Relaxed structures: Ta2O5

One point defect at a time was put into Ta2O5: O vacancy (site 3 of 3); Ta interstitial; Cu interstitial. The perfect cell has 28 atoms. Its lattice was held, and the atoms relaxed.

A neutral Ta interstitial in Ta2O5 (Pbam), 28-atom cell, spin-polarized, relaxed in PBEsol (VASP):
29
Lattice="-5.7028 0 -3.5722 5.7028 0 -3.5722 0 -11.9586 0" pbc="T T T"
O 2.383 -3.191 -5.516
Ta 1.909 -7.759 -5.374
O 0.087 -0.035 -5.362
Ta -0.946 -10.342 -5.347
O 0.469 -9.204 -5.319
O -2.368 -8.915 -5.298
O -2.878 -6.083 -5.305
Ta 0.997 -1.698 -5.29
Ta -1.793 -4.516 -5.203
O -0.573 -2.71 -4.966
O -1.557 -10.818 -3.572
O 4.177 -10.702 -3.572
O -4.477 -7.434 -3.572
O 1.356 -7.432 -3.572
O -0.906 -5.193 -3.572
O 4.353 -4.415 -3.572
Ta -2.202 -2.456 -3.572
O -4.092 -1.374 -3.572
O 1.736 -1.341 -3.572
O -0.573 -2.71 -2.178
Ta -1.793 -4.516 -1.941
Ta 0.997 -1.698 -1.854
Ta -0.946 -10.342 -1.798
O 0.469 -9.204 -1.826
O -2.368 -8.915 -1.847
Ta 1.909 -7.759 -1.771
O -2.878 -6.083 -1.84
O 0.087 -0.035 -1.782
O 2.383 -3.191 -1.629

A neutral Cu interstitial in Ta2O5 (Pbam), 28-atom cell, relaxed in PBEsol (VASP):
{"group": "C2/m", "cell": {"a": 11.406, "b": 7.144, "c": 11.959, "beta": 90.0}, "sites": [["Cu", "2c", 0, 0, 0.5], ["O", "4f", 0.25, 0.25, 0.5], ["O", "4g", 0, 0.2472, 0], ["O", "4i", 0.111, 0, 0.3932], ["O", "4i", 0.1186, 0.5, 0.3841], ["O", "4i", 0.1303, 0.5, 0.883], ["O", "4i", 0.1349, 0, 0.8835], ["O", "8j", 0.052, 0.2431, 0.2345], ["O", "8j", 0.1977, 0.2515, 0.7322], ["Ta", "8j", 0.0766, 0.2487, 0.8579], ["Ta", "8j", 0.1732, 0.2532, 0.3569]]}
